HfNiAuAl (P-3m1)

The starting structure is a calculated one from the Open Quantum Materials Database.

How was it computed?
Structure relaxed by r2SCAN in our DFT code. Also run on that structure: the hybrid HSE06 (our DFT code). Relaxed separately: PBEsol (our DFT code) and the machine-learned potential MACE-MPA-0.

Computing times, on virtual CPUs of a shared AMD EPYC server
Method | k-points | One run
r2SCAN (our DFT code) | 10×10×5 | 63 s on 1 CPU
r2SCAN (VASP) | 10×10×5 | not given
PBEsol (our DFT code) | 10×10×5 | 40 s on 1 CPU
r2SCAN+rVV10 (our DFT code) | 10×10×5 | 45 s on 1 CPU
TM (VASP) | 10×10×5 | not given
HISS (our DFT code) | 10×10×5 | 58 s on 12 CPUs
HSE06 (our DFT code) | 10×10×5 | 45 s on 12 CPUs
MACE-MPA-0 | n/a | under 1 s on 1 CPU
PBEsol+DMFT (w2dynamics) | 10×10×4 | not given
One run is the wall time to compute the 8-atom cell from scratch, at fixed geometry with those k-points, plus any analysis of its bands, orbitals and charges, which differs between methods. DMFT's k-points and times are for primitive cells, which can have fewer atoms, and one run covers its bands and all the iterations of its loop.

The properties listed below are for a state with no moment on Ni. HSE06 tends to make a metal's bands too wide and its moments too large, so a GGA is often nearer to measurement. The density of states is a broadened average over interpolated bands, and can be 20% or more from the value at the Fermi level itself.

Where are the atoms?
{"space_group": "P-3m1 (No. 164)", "abc_angstrom": [4.241, 4.241, 8.338], "angles": [90, 90, 120], "sites": [["Al", "1a", 0, 0, 0], ["Al", "1b", 0, 0, 0.5], ["Ni", "2d", 0.6667, 0.3333, 0.0762], ["Hf", "2d", 0.3333, 0.6667, 0.2261], ["Au", "2d", 0.6667, 0.3333, 0.3988]]}

What does the calculation predict?
Property | r2SCAN | HSE06 | PBEsol | MACE-MPA-0
Formation energy (eV/atom) | −0.613 | n/a | −0.613 | −0.593
Volume per atom (Å³) | 16.23 | n/a | 16.02 | 16.41
Bulk modulus (GPa) | n/a | n/a | 162 | 156
Density of states at E_F (states/eV per atom) | 0.43 | 0.35 | 0.47 | n/a
Shear modulus (GPa) | n/a | n/a | 73 | 63
Debye temperature from elasticity (K) | n/a | n/a | 327 | 304
Highest phonon at Γ (cm⁻¹) | n/a | n/a | 331 | 323

It has no band gap in r2SCAN, and the states at the Fermi level are mainly Hf d and Ni d. It has none in HISS or HSE06 either. Dynamical mean-field theory (PBEsol+DMFT in w2dynamics; U = 8.5 eV and J = 0.93 eV on Ni d) describes the paramagnet at 600 K. Such results depend on U and J. The paramagnet is a Fermi liquid. It has a mass enhancement of 1.1 and no large unscreened d moment.

What is known of its stability?
At 0 K, PBEsol finds no imaginary vibration at the zone centre.